ZrFeNi3Pd (R3m)

ZrFeNi3Pd was derived from ZrFeNi4 (F-43m) by replacing 25% of the Ni by Pd in an ordered pattern.

Method
Structure relaxed by r2SCAN in the program VASP. Also run on that structure: r2SCAN-L (VASP). Relaxed separately: PBEsol (VASP) and the machine-learned potential PET-OMat-S.

Computing times, on virtual CPUs of a shared Intel Xeon server
Method | k-points | One run
r2SCAN (VASP) | 10×10×10 | not given
r2SCAN (GPAW) | 10×10×10 | 12 min on 8 CPUs
PBEsol (VASP) | 10×10×10 | not given
r2SCAN-L (VASP) | 10×10×10 | not given
PET-OMat-S | n/a | under 1 s on 1 CPU
PBEsol+DMFT (w2dynamics) | 10×10×10 | not given
One run is the wall time to compute the 6-atom cell from scratch, at fixed geometry with those k-points, plus any analysis of its bands, orbitals and charges, which differs between methods. DMFT's k-points and times are for primitive cells, which can have fewer atoms, and one run covers its bands and all the iterations of its loop.

r2SCAN tends to overstate a metal's moments. r2SCAN-L is an orbital-free form of r2SCAN, which takes the density's Laplacian in place of the kinetic energy density. The density of states is a broadened average over interpolated bands, and can be 20% or more from the value at the Fermi level itself. Bulk ZrFeNi3Pd was computed with parallel spins. At its relaxed geometry under PBEsol, one antiparallel start ends about 20 meV per magnetic atom higher, and no other order was tried.

Structure
The crystal is trigonal (R3m). Its primitive cell in fractional coordinates:
a, b, c = 4.746, 4.996, 4.746 Å; α, β, γ = 61.64°, 60°, 61.64°
Fe 0.7742 0.6775 0.7742
Pd 0.3702 0.8895 0.3702
Ni 0.3684 0.3957 0.8675
Ni 0.3684 0.3957 0.3684
Ni 0.8675 0.3957 0.3684
Zr 0.0013 0.996 0.0013

Properties
Property | Method and value
Formation energy (eV/atom) | r2SCAN gives −0.260, PBEsol gives −0.252, PET-OMat-S gives −0.255
Spin moment per atom (μB) | r2SCAN gives 0.67, PBEsol gives 0.62, r2SCAN-L gives 0.62
Volume per atom (Å³) | r2SCAN gives 13.58, PBEsol gives 13.26, PET-OMat-S gives 13.74
Bulk modulus (GPa) | PET-OMat-S gives 155
Density of states within 0.4 eV of E_F (states/eV per atom) | r2SCAN gives 0.78, PBEsol gives 1.02, r2SCAN-L gives 0.88

It has no band gap in r2SCAN, and the states at the Fermi level are mainly Ni d and Fe d. Dynamical mean-field theory (PBEsol+DMFT in w2dynamics; U = 6.6 eV and J = 0.82 eV on Fe d; U = 8.5 eV and J = 0.93 eV on Ni d; U = 5.1 eV and J = 0.7 eV on Pd d) describes the paramagnet at 600 K. Such results depend on U and J. The paramagnet is a bad metal, in which d electrons of Fe scatter too strongly to form quasiparticles, so it has no mass enhancement. It has unscreened d moments of up to 2.7 μB.

Stability
At 0 K, PET-OMat-S finds no imaginary vibration in a supercell of 48 atoms.